Ba6Ni5S15 (R32)

Ba6Ni5S15 was modelled from Ba6Ni5O15 (R32) by replacing O by S.

How was it computed?
The geometry is from r2SCAN (our DFT code, 500 eV cutoff) under symmetry constraints. Single-point runs followed with LDA (VASP). Values from PBEsol (our DFT code) follow a separate relaxation.

Computing times, on virtual CPUs of a shared AMD EPYC server
Method | k-points | One run
r2SCAN (our DFT code) | 4×4×4 | 96 s on 2 CPUs
r2SCAN (VASP) | 4×4×4 | not given
PBEsol (our DFT code) | 4×4×4 | 1.7 min on 1 CPU
LDA (VASP) | 4×4×4 | not given
r2SCAN (our DFT code, second run) | 4×4×4 | 63 s on 2 CPUs
SCAN+rVV10 (VASP) | 4×4×4 | not given
HSEsol (our DFT code) | 3×3×3 | 1.9 min on 6 CPUs
HSE06 (our DFT code) | 3×3×3 | 2 min on 6 CPUs
PBEsol+DMFT (w2dynamics) | 4×4×4 | not given
One run is the wall time to compute the 26-atom cell from scratch, at fixed geometry with those k-points, plus any analysis of its bands, orbitals and charges, which differs between methods. DMFT's k-points and times are for primitive cells, which can have fewer atoms, and one run covers its bands and all the iterations of its loop.

The properties listed below are for a state with no moment on Ni. The formation energy's elemental references include the S8 molecule. The density of states is a broadened average over interpolated bands, and can be 20% or more from the value at the Fermi level itself. A review of the runs doubts the band gap from HSE06 (our DFT code), HSEsol (our DFT code), r2SCAN (our DFT code), r2SCAN (our DFT code, second run) and SCAN+rVV10 (VASP), as a missing or small moment may come from starting with too little spin, or none. A review of the runs doubts the band gap from HSE06 (our DFT code) and HSEsol (our DFT code), as the run may have ended in a false, metastable or unconverged electronic or spin state.

Where are the atoms?
data_Ba6Ni5S15
_symmetry_space_group_name_H-M 'R32'
_symmetry_Int_Tables_number 155
_cell_length_a 11.684
_cell_length_b 11.684
_cell_length_c 15.125
_cell_angle_alpha 90
_cell_angle_beta 90
_cell_angle_gamma 120
loop_
_atom_site_label
_atom_site_fract_x
_atom_site_fract_y
_atom_site_fract_z
S1 0 0.8447 0.5
S2 0.1616 0.0166 0.3082
S3 0.1268 0.158 0.1065
Ni1 0 0 0
Ni2 0 0 0.2068
Ni3 0 0 0.4042
Ba1 0 0.6319 0
Ba2 0 0.3241 0.5

What does the calculation predict?
Property | Method and value
Formation energy (eV/atom) | r2SCAN gives −1.217, PBEsol gives −1.083
Volume per atom (Å³) | r2SCAN gives 22.92, PBEsol gives 21.57
Density of states within 0.4 eV of E_F (states/eV per atom) | r2SCAN gives 0.57, PBEsol gives 0.61, LDA gives 0.62

It has no band gap in r2SCAN, and the states at the Fermi level are mainly S p and Ni d. Dynamical mean-field theory (PBEsol+DMFT in w2dynamics; U = 8.9 eV and J = 0.93 eV on Ni d; a static U of 3 eV on S p) describes the paramagnet at 600 K. Such results depend on U and J, and some true Mott insulators stay metals. The paramagnet is a Fermi liquid. It has a mass enhancement of 1.2 and no large unscreened d moment.